Magnetic moments of SrCo2Cr2O8 (R-3)

The starting structure is that of BaNi2V2O8 (R-3), with V replaced by Co, Ba replaced by Sr, and Ni replaced by Cr.

VASP relaxed the atoms and the lattice in PBE+U, with PBE PAW potentials (O, Cr_pv, Co, Sr_sv), a 520 eV cutoff, Gaussian smearing of 0.05 eV, U = 3.7 eV on Cr d, U = 3.32 eV on Co d and 5×5×5 k-points along the computed cell's own vectors. r2SCAN was run once at that geometry, with no U, from the same starting spins. Its potential for Cr has the 3p shell in the core. The spins are collinear and spin–orbit coupling is left out, so no moment has an orbital part. An atom's moment is the part within a sphere round it, so the atoms' moments needn't add up to the cell's. In a test, such moments on V to Ni lay typically 0.2 to 0.4 μB from measured ordered moments. In a test, a search of spin orders like the one below ended with antiparallel spins for three in four known antiferromagnets, and with parallel ones for seven in eight ferromagnets.

Computing times, on virtual CPUs of a shared Intel Xeon server
Method | k-points | Work | Runs | Total CPU time
PBE+U (VASP) | 5×5×5 | 1 cell of 26 atoms, relaxed | 31 | 24 h
r2SCAN (VASP) | 5×5×5 | 1 cell of 26 atoms, fixed geometry | 1 | 9.5 h
A total includes any relaxation, mostly from another method's geometry, and further runs for band edges, spin states, other properties or references, whose cells and meshes can differ.

The PBE+U formation energy is against the pure elements, each relaxed by the same method but with no U on Cr or Co. It includes the fitted corrections of Wang et al. (2021) that the Materials Project uses: −0.687 eV for each O, −1.999 eV for each Cr and −1.638 eV for each Co. In a test on known compounds, such values lay typically 0.05 eV per atom from measured enthalpies, and over 0.18 in one case of ten. It doesn't show whether the crystal is stable against other compounds.

Net spin moment of the 26-atom cell: PBE+U gives 0.00 μB, r2SCAN gives 0.00 μB
Formation energy: PBE+U gives −1.867 eV/atom
Volume: PBE+U gives 12.25 Å³ per atom

In PBE+U the state given has antiparallel spins that cancel, and a gap at the computed k-points. Its spins started with sizes of 4 μB on Cr and 0.6 μB on Co. The cell was doubled to hold this order. The crystal was first relaxed from a start with parallel spins, and two other patterns of signs were then tried at that geometry. The lower lay 203 meV per atom of Co or Cr below the first state, so it was relaxed in its turn and is the one given. The first had parallel spins, with a net moment of 16.01 μB for this cell. An order that wasn't tried may lie lower. The relaxation kept the symmetry of the atoms and their starting spins. Any distortions of under 0.02 Å were then averaged out.

The crystal is trigonal (R-3). Its 26-atom cell in fractional coordinates:
a, b, c = 5.052, 5.052, 14.701 Å; α, β, γ = 90°, 99.89°, 60°
O 0.3451 0.8275 0.5176
O 0.6549 0.6725 0.9824
O 0.8063 0.4297 0.6716
O 0.1013 0.764 0.6716
O 0.4356 0.1347 0.6716
O 0.1937 0.0703 0.8284
O 0.8987 0.736 0.8284
O 0.5644 0.3653 0.8284
O 0.3451 0.3275 0.0176
O 0.6549 0.1725 0.4824
O 0.8063 0.9297 0.1716
O 0.1013 0.264 0.1716
O 0.4356 0.6347 0.1716
O 0.1937 0.5703 0.3284
O 0.8987 0.236 0.3284
O 0.5644 0.8653 0.3284
Cr 0.8299 0.085 0.7449
Cr 0.1701 0.415 0.7551
Cr 0.8299 0.585 0.2449
Cr 0.1701 0.915 0.2551
Co 0.4246 0.7877 0.6369
Co 0.5754 0.7123 0.8631
Co 0.4246 0.2877 0.1369
Co 0.5754 0.2123 0.3631
Sr 0 0 0
Sr 0 0.5 0.5

Spin moments in μB, in the same order of atoms:
PBE+U: −0.63 −0.63 −0.24 −0.24 −0.24 −0.24 −0.24 −0.24 0.63 0.63 0.24 0.24 0.24 0.24 0.24 0.24 2.73 2.73 −2.73 −2.73 −3.10 −3.10 3.10 3.10 0.00 0.00
r2SCAN: −0.66 −0.66 −0.22 −0.22 −0.22 −0.22 −0.22 −0.22 0.66 0.66 0.22 0.22 0.22 0.22 0.22 0.22 2.58 2.58 −2.57 −2.57 −3.03 −3.03 3.03 3.03 0.00 0.00